Relaxed structures: MnSeO5

In MnSeO5, every Mn atom was replaced by Ti or Sn. Each began in the structure of MnSeO5, and the atoms and the lattice relaxed within its symmetry.

MnSeO5 (C2/c), spin-polarized, unstable to distortion according to a learned potential, relaxed in r2SCAN (VASP):
{"group": "C2/c", "cell": {"a": 6.39, "b": 8.381, "c": 6.85, "beta": 113.64}, "sites": [["Mn", "4a", 0, 0, 0], ["O", "4e", 0, 0.0701, 0.25], ["O", "8f", 0.1215, 0.2071, 0.6212], ["O", "8f", 0.1899, 0.4313, 0.934], ["Se", "4e", 0, 0.3158, 0.75]]}

MnSeO5 (C2/c), spin-polarized, unstable to distortion according to a learned potential, relaxed in PBEsol (VASP):
{"group": "C2/c", "cell": {"a": 6.425, "b": 8.418, "c": 6.81, "beta": 113.62}, "sites": [["Mn", "4a", 0, 0, 0], ["O", "4e", 0, 0.0664, 0.25], ["O", "8f", 0.1209, 0.2067, 0.6177], ["O", "8f", 0.1925, 0.4319, 0.9362], ["Se", "4e", 0, 0.3156, 0.75]]}

TiSeO5 (C2/c), unstable to distortion according to a learned potential, relaxed in PBEsol (VASP):
{"group": "C2/c", "cell": {"a": 6.836, "b": 8.555, "c": 7.092, "beta": 114.42}, "sites": [["O", "4e", 0, 0.0565, 0.25], ["O", "8f", 0.0943, 0.2198, 0.6087], ["O", "8f", 0.19, 0.4399, 0.9165], ["Se", "4e", 0, 0.3258, 0.75], ["Ti", "4a", 0, 0, 0]]}

TiSeO5 (C2/c), held on the lattice of MnSeO5, relaxed in r2SCAN (VASP):
{"group": "C2/c", "cell": {"a": 6.389, "b": 8.38, "c": 6.85, "beta": 113.64}, "sites": [["O", "4e", 0, 0.0733, 0.25], ["O", "8f", 0.1283, 0.2134, 0.6309], ["O", "8f", 0.1817, 0.4349, 0.9373], ["Se", "4e", 0, 0.3215, 0.75], ["Ti", "4a", 0, 0, 0]]}

TiSeO5 (C2/c), held on the lattice of MnSeO5, relaxed in PBEsol (VASP):
{"group": "C2/c", "cell": {"a": 6.426, "b": 8.418, "c": 6.81, "beta": 113.62}, "sites": [["O", "4e", 0, 0.0742, 0.25], ["O", "8f", 0.1275, 0.213, 0.628], ["O", "8f", 0.1838, 0.4353, 0.9389], ["Se", "4e", 0, 0.3211, 0.75], ["Ti", "4a", 0, 0, 0]]}
